Computed properties of Cu2ZnPbTe4 (Aem2)

This crystal was derived from Cu2ZnGeTe4 (I-4) by rearranging the Cu and Ge atoms into a pattern of space group Aem2, then replacing Ge by Pb.

How was it computed?
Structure relaxed by r2SCAN in the program VASP. Also run on that structure: the hybrid HSE06 (VASP). Relaxed separately: PBEsol (GPAW).

Computing times, on virtual CPUs of a shared Intel Xeon server
Method | k-points | One run
r2SCAN (VASP) | 4×4×4 | not given
r2SCAN (GPAW) | 4×4×4 | 6.7 min on 8 CPUs
PBEsol (GPAW) | 4×4×4 | 2.7 min on 8 CPUs
HSE06 (VASP) | 4×4×4 | not given
One run is the wall time to compute the 16-atom cell from scratch, at fixed geometry with those k-points, plus any analysis of its bands, orbitals and charges, which differs between methods. HSE06 (VASP) takes its exact exchange from every second k-point along each axis.

HSE06 tends to make a metal's bands too wide and its moments too large, so a GGA is often nearer to measurement. The density of states is a broadened average over interpolated bands, and can be 20% or more from the value at the Fermi level itself.

What does the calculation predict?
Formation energy (eV/atom): r2SCAN gives −0.225, PBEsol gives −0.114
Volume per atom (Å³): r2SCAN gives 29.62, PBEsol gives 28.68
Density of states within 0.4 eV of E_F (states/eV per atom): r2SCAN gives 0.45, HSE06 gives 0.29, PBEsol gives 0.44

It has no band gap in r2SCAN, and the states at the Fermi level are mainly Te p and Cu d. It has none in HSE06 either.

What is known of its stability?
At 0 K, the machine-learned potential MACE-MPA-0 finds no imaginary vibration at the zone centre.

Where are the atoms?
The crystal is orthorhombic (Aem2). Its primitive cell in extended XYZ format, in Å:
16
Lattice="-3.0545 3.0545 -6.1857 3.0545 -3.0545 -6.1857 -6.2717 -6.2717 0" pbc="T T T"
Cu -6.177 -6.177 -0.011
Cu -3.23 -3.23 -6.197
Cu -3.177 -6.231 -9.187
Cu -6.231 -3.177 -9.187
Pb -0.041 -3.095 -3.231
Pb -3.095 -0.041 -3.231
Zn -6.095 -6.095 -6.21
Zn -3.312 -3.312 -0.024
Te -7.587 -4.453 -4.749
Te -1.9 -4.875 -4.749
Te -4.639 -4.639 -7.809
Te -1.562 -1.562 -1.167
Te -4.875 -1.9 -4.749
Te -4.453 -7.587 -4.749
Te -4.769 -4.769 -1.624
Te -1.574 -1.574 -7.353